Relaxed structures: CaZrBi2

In CaZrBi2, a fraction x of the Zr atoms was replaced by Hf. Every composition used one cell of 12 atoms with 3 of these sites, and the atoms and the lattice relaxed.

CaZrBi2 (C2/m), relaxed in r2SCAN:
{"group": "C2/m", "cell": {"a": 7.471, "b": 4.314, "c": 7.86, "beta": 108.45}, "sites": [["Bi", "4i", 0.2431, 0, 0.7292], ["Ca", "2a", 0, 0, 0], ["Zr", "2d", 0, 0.5, 0.5]]}

CaZrBi2 (C2/m), relaxed in PBEsol:
{"group": "C2/m", "cell": {"a": 7.335, "b": 4.234, "c": 7.828, "beta": 108.17}, "sites": [["Bi", "4i", 0.2434, 0, 0.7304], ["Ca", "2a", 0, 0, 0], ["Zr", "2d", 0, 0.5, 0.5]]}

CaZrBi2 (C2/m), relaxed in HSE06:
{"group": "C2/m", "cell": {"a": 7.438, "b": 4.293, "c": 7.871, "beta": 108.33}, "sites": [["Bi", "4i", 0.2426, 0, 0.7279], ["Ca", "2a", 0, 0, 0], ["Zr", "2d", 0, 0.5, 0.5]]}

Ca3HfZr2Bi6 (C2/m), relaxed in PBEsol:
{"group": "C2/m", "cell": {"a": 7.334, "b": 12.702, "c": 7.817, "beta": 108.2}, "sites": [["Bi", "4i", 0.2455, 0.5, 0.7303], ["Bi", "8j", 0.242, 0.1658, 0.7293], ["Ca", "2b", 0, 0.5, 0], ["Ca", "4g", 0, 0.168, 0], ["Hf", "2c", 0, 0, 0.5], ["Zr", "4h", 0, 0.3337, 0.5]]}

Ca3HfZr2Bi6 (C2/m), relaxed in HSE06:
{"group": "C2/m", "cell": {"a": 7.44, "b": 12.876, "c": 7.864, "beta": 108.34}, "sites": [["Bi", "4i", 0.2443, 0.5, 0.7279], ["Bi", "8j", 0.2415, 0.166, 0.7271], ["Ca", "2b", 0, 0.5, 0], ["Ca", "4g", 0, 0.1678, 0], ["Hf", "2c", 0, 0, 0.5], ["Zr", "4h", 0, 0.3337, 0.5]]}

Ca3Hf2ZrBi6 (C2/m), relaxed in PBEsol:
{"group": "C2/m", "cell": {"a": 7.334, "b": 12.702, "c": 7.807, "beta": 108.23}, "sites": [["Bi", "4i", 0.2406, 0, 0.7283], ["Bi", "8j", 0.2442, 0.3324, 0.7293], ["Ca", "2a", 0, 0, 0], ["Ca", "4g", 0, 0.3347, 0], ["Hf", "4h", 0, 0.1671, 0.5], ["Zr", "2d", 0, 0.5, 0.5]]}

Ca3Hf2ZrBi6 (C2/m), relaxed in HSE06:
{"group": "C2/m", "cell": {"a": 7.437, "b": 12.883, "c": 7.857, "beta": 108.38}, "sites": [["Bi", "4i", 0.2404, 0, 0.7263], ["Bi", "8j", 0.2432, 0.3326, 0.7271], ["Ca", "2a", 0, 0, 0], ["Ca", "4g", 0, 0.3344, 0], ["Hf", "4h", 0, 0.167, 0.5], ["Zr", "2d", 0, 0.5, 0.5]]}

CaHfBi2 (C2/m), relaxed in r2SCAN:
{"group": "C2/m", "cell": {"a": 7.452, "b": 4.304, "c": 7.826, "beta": 108.5}, "sites": [["Bi", "4i", 0.2422, 0, 0.7268], ["Ca", "2a", 0, 0, 0], ["Hf", "2d", 0, 0.5, 0.5]]}

CaHfBi2 (C2/m), relaxed in PBEsol:
{"group": "C2/m", "cell": {"a": 7.334, "b": 4.234, "c": 7.792, "beta": 108.26}, "sites": [["Bi", "4i", 0.2427, 0, 0.7282], ["Ca", "2a", 0, 0, 0], ["Hf", "2d", 0, 0.5, 0.5]]}

CaHfBi2 (C2/m), relaxed in HSE06:
{"group": "C2/m", "cell": {"a": 7.437, "b": 4.295, "c": 7.85, "beta": 108.4}, "sites": [["Bi", "4i", 0.2421, 0, 0.7263], ["Ca", "2a", 0, 0, 0], ["Hf", "2d", 0, 0.5, 0.5]]}
